Relaxed structures: Hf3Ge2

Shear strain was applied to Hf3Ge2 between [001] and [110]. The strain is the decrease of the right angle between them, in hundredths of a radian. Only the atoms relaxed in the strained cells.

Hf3Ge2 (P4/mbm), +2.25% shear strain between [001] and [110], relaxed in r2SCAN:
{"group": "C2/m", "cell": {"a": 10.062, "b": 10.062, "c": 3.704, "beta": 91.29}, "sites": [["Ge", "4g", 0, 0.3693, 0], ["Ge", "4i", 0.1307, 0, 0.9957], ["Hf", "4e", 0.25, 0.25, 0], ["Hf", "4h", 0, 0.17, 0.5], ["Hf", "4i", 0.1699, 0.5, 0.5016]]}

Hf3Ge2 (P4/mbm), +2.25% shear strain between [001] and [110], relaxed in PBEsol:
{"group": "C2/m", "cell": {"a": 10.027, "b": 10.027, "c": 3.645, "beta": 91.29}, "sites": [["Ge", "4g", 0, 0.3696, 0], ["Ge", "4i", 0.1304, 0, 0.9958], ["Hf", "4e", 0.25, 0.25, 0], ["Hf", "4h", 0, 0.1706, 0.5], ["Hf", "4i", 0.1705, 0.5, 0.5015]]}

Hf3Ge2 (P4/mbm), +2.25% shear strain between [001] and [110], relaxed in HSE06:
{"group": "C2/m", "cell": {"a": 10.071, "b": 10.071, "c": 3.717, "beta": 91.29}, "sites": [["Ge", "4g", 0, 0.3693, 0], ["Ge", "4i", 0.1306, 0, 0.9957], ["Hf", "4e", 0.25, 0.25, 0], ["Hf", "4h", 0, 0.1699, 0.5], ["Hf", "4i", 0.1698, 0.5, 0.5017]]}

Hf3Ge2 (P4/mbm), +4.5% shear strain between [001] and [110], relaxed in r2SCAN:
{"group": "C2/m", "cell": {"a": 10.064, "b": 10.062, "c": 3.705, "beta": 92.58}, "sites": [["Ge", "4g", 0, 0.3691, 0], ["Ge", "4i", 0.1307, 0, 0.9914], ["Hf", "4e", 0.25, 0.25, 0], ["Hf", "4h", 0, 0.1702, 0.5], ["Hf", "4i", 0.1698, 0.5, 0.5032]]}

Hf3Ge2 (P4/mbm), +4.5% shear strain between [001] and [110], relaxed in PBEsol:
{"group": "C2/m", "cell": {"a": 10.029, "b": 10.027, "c": 3.646, "beta": 92.58}, "sites": [["Ge", "4g", 0, 0.3695, 0], ["Ge", "4i", 0.1304, 0, 0.9915], ["Hf", "4e", 0.25, 0.25, 0], ["Hf", "4h", 0, 0.1707, 0.5], ["Hf", "4i", 0.1704, 0.5, 0.5029]]}

Hf3Ge2 (P4/mbm), +4.5% shear strain between [001] and [110], relaxed in HSE06:
{"group": "C2/m", "cell": {"a": 10.073, "b": 10.071, "c": 3.718, "beta": 92.58}, "sites": [["Ge", "4g", 0, 0.3692, 0], ["Ge", "4i", 0.1306, 0, 0.9914], ["Hf", "4e", 0.25, 0.25, 0], ["Hf", "4h", 0, 0.1701, 0.5], ["Hf", "4i", 0.1697, 0.5, 0.5033]]}

Hf3Ge2 (P4/mbm), +6.75% shear strain between [001] and [110], relaxed in r2SCAN:
{"group": "C2/m", "cell": {"a": 10.068, "b": 10.062, "c": 3.706, "beta": 93.87}, "sites": [["Ge", "4g", 0, 0.3689, 0], ["Ge", "4i", 0.1307, 0, 0.9869], ["Hf", "4e", 0.25, 0.25, 0], ["Hf", "4h", 0, 0.1705, 0.5], ["Hf", "4i", 0.1696, 0.5, 0.5048]]}

Hf3Ge2 (P4/mbm), +6.75% shear strain between [001] and [110], relaxed in PBEsol:
{"group": "C2/m", "cell": {"a": 10.032, "b": 10.027, "c": 3.647, "beta": 93.87}, "sites": [["Ge", "4g", 0, 0.3693, 0], ["Ge", "4i", 0.1304, 0, 0.9871], ["Hf", "4e", 0.25, 0.25, 0], ["Hf", "4h", 0, 0.171, 0.5], ["Hf", "4i", 0.1702, 0.5, 0.5044]]}

Hf3Ge2 (P4/mbm), +6.75% shear strain between [001] and [110], relaxed in HSE06:
{"group": "C2/m", "cell": {"a": 10.077, "b": 10.071, "c": 3.719, "beta": 93.87}, "sites": [["Ge", "4g", 0, 0.369, 0], ["Ge", "4i", 0.1306, 0, 0.987], ["Hf", "4e", 0.25, 0.25, 0], ["Hf", "4h", 0, 0.1704, 0.5], ["Hf", "4i", 0.1696, 0.5, 0.5048]]}
